Cd3Zn3STe5 (P3m1)

Cd3Zn3STe5 was built from Hg3Zn3STe5 (P3m1; itself made from ZnTe by substitution) by replacing Hg by Cd.

Method
Structure relaxed by r2SCAN in the program VASP. Also run on that structure: the hybrid HSE06 (VASP). Relaxed separately: PBEsol (Quantum ESPRESSO).

Computing times, on virtual CPUs of a shared Intel Xeon server
Method | k-points | One run
r2SCAN (VASP) | 7×7×1 | not given
r2SCAN (GPAW) | 7×7×1 | 2.8 min on 8 CPUs
PBEsol (Quantum ESPRESSO) | 7×7×1 | not given
HSE06 (VASP) | 4×4×1 | not given
One run is the wall time to compute the 12-atom cell from scratch, at fixed geometry with those k-points, plus any analysis of its bands, orbitals and charges, which differs between methods.

Spin-orbit coupling is left out of the properties listed below, though the crystal holds Te. The formation energy's elemental references include the S8 molecule.

Structure
data_Cd3Zn3STe5
_symmetry_space_group_name_H-M 'P3m1'
_symmetry_Int_Tables_number 156
_cell_length_a 4.386
_cell_length_b 4.386
_cell_length_c 21.726
_cell_angle_alpha 90
_cell_angle_beta 90
_cell_angle_gamma 120
loop_
_atom_site_label
_atom_site_fract_x
_atom_site_fract_y
_atom_site_fract_z
S1 0.3333 0.6667 0.1253
Zn1 0.3333 0.6667 0.3279
Zn2 0.3333 0.6667 0.6723
Zn3 0.6667 0.3333 0.8338
Te1 0.6667 0.3333 0.2889
Te2 0.3333 0.6667 0.4498
Te3 0.6667 0.3333 0.6327
Te4 0.3333 0.6667 0.7945
Te5 0.6667 0.3333 0.9557
Cd1 0.3333 0.6667 0.0085
Cd2 0.6667 0.3333 0.158
Cd3 0.6667 0.3333 0.5028

Properties
Property | r2SCAN | HSE06 | PBEsol
Band gap (eV) | 0.90 | 1.30 | 0.40
Formation energy (eV/atom) | −0.572 | n/a | −0.392
Volume per atom (Å³) | 30.16 | n/a | 29.46
Harmonic-mean electron mass (m_e) | 0.130 | n/a | n/a

In r2SCAN the gap is direct; the valence edge is mainly Te p. Local-orbital PBEsol+D3(BJ) in the program SIESTA disagrees on the formation energy, giving −0.239 eV/atom.

Stability
At 0 K, the machine-learned potential PET-OMat-S+D3(BJ) finds no imaginary vibration in a supercell of 48 atoms.